Relaxed structures: Y2Sc2InN5

In Y2Sc2InN5, every In atom was replaced by Al or Ga. Each began in the structure of Y2Sc2InN5, and the atoms and the lattice relaxed within its symmetry.

Y2Sc2GaN5 (R3m), relaxed in PBEsol (VASP):
{"group": "R3m", "cell": {"a": 3.262, "c": 39.224}, "sites": [["Ga", "3a", 0, 0, 0.7971], ["N", "3a", 0, 0, 0.1002], ["N", "3a", 0, 0, 0.3047], ["N", "3a", 0, 0, 0.4927], ["N", "3a", 0, 0, 0.703], ["N", "3a", 0, 0, 0.8981], ["Sc", "3a", 0, 0, 0.0044], ["Sc", "3a", 0, 0, 0.4027], ["Y", "3a", 0, 0, 0.1951], ["Y", "3a", 0, 0, 0.6019]]}

Y2Sc2GaN5 (R3m), held on the lattice of Y2Sc2InN5, relaxed in PBEsol (VASP):
{"group": "R3m", "cell": {"a": 3.314, "c": 40.024}, "sites": [["Ga", "3a", 0, 0, 0.2027], ["N", "3a", 0, 0, 0.1019], ["N", "3a", 0, 0, 0.2972], ["N", "3a", 0, 0, 0.5069], ["N", "3a", 0, 0, 0.6956], ["N", "3a", 0, 0, 0.9], ["Sc", "3a", 0, 0, 0.5973], ["Sc", "3a", 0, 0, 0.9958], ["Y", "3a", 0, 0, 0.3981], ["Y", "3a", 0, 0, 0.8046]]}
